Orthorhombic Lu2RuCoC2 from first principles

Lu2RuCoC2 was derived from Lu2IrCoC2 (Pmmm; itself made from LuCoC by substitution) by replacing Ir by Ru.

We optimised the atoms and lattice with plane-wave PBEsol in VASP, keeping the symmetry. For comparison we relaxed it with the machine-learned potential MACE-MPA-0.

Computing times, on virtual CPUs of a shared server
Method | k-points | One run
PBEsol (VASP) | 11×11×6 | 3.2 min on 2 CPUs
MACE-MPA-0 | n/a | under 1 s on 1 CPU
One run is the wall time to compute the 6-atom cell from scratch, at fixed geometry with those k-points, plus any analysis of its bands, orbitals and charges, which differs between methods.

A machine-learned potential finds that this structure, once disturbed, distorts and gains at least 13 meV per atom. The density of states is a broadened average over interpolated bands, and can be 20% or more from the value at the Fermi level itself. The properties listed below are for a state with no moment on Co. The formation energy's elemental references include diamond-cubic C.

The crystal is orthorhombic (Pmmm). Its primitive cell in extended XYZ format, in Å:
6
Lattice="3.5301 0 0 0 3.8184 0 0 0 6.3573" pbc="T T T"
C 1.765 0 3.179
C 0 1.909 0
Co 1.765 1.909 0
Lu 0 0 4.799
Lu 0 0 1.559
Ru 1.765 1.909 3.179

Formation energy (eV/atom): PBEsol gives −0.345, MACE-MPA-0 gives −0.349
Volume per atom (Å³): PBEsol gives 14.28, MACE-MPA-0 gives 14.80
Bulk modulus (GPa): MACE-MPA-0 gives 150
Density of states at E_F (states/eV per atom): PBEsol gives 0.51

It has no band gap in PBEsol, and the states at the Fermi level are mainly Ru d and Co d. In GPAW, PBEsol gives a formation energy of −0.293 eV/atom.

At 0 K, MACE-MPA-0 finds it unstable, with imaginary vibration in a supercell of 48 atoms (down to 80i cm⁻¹).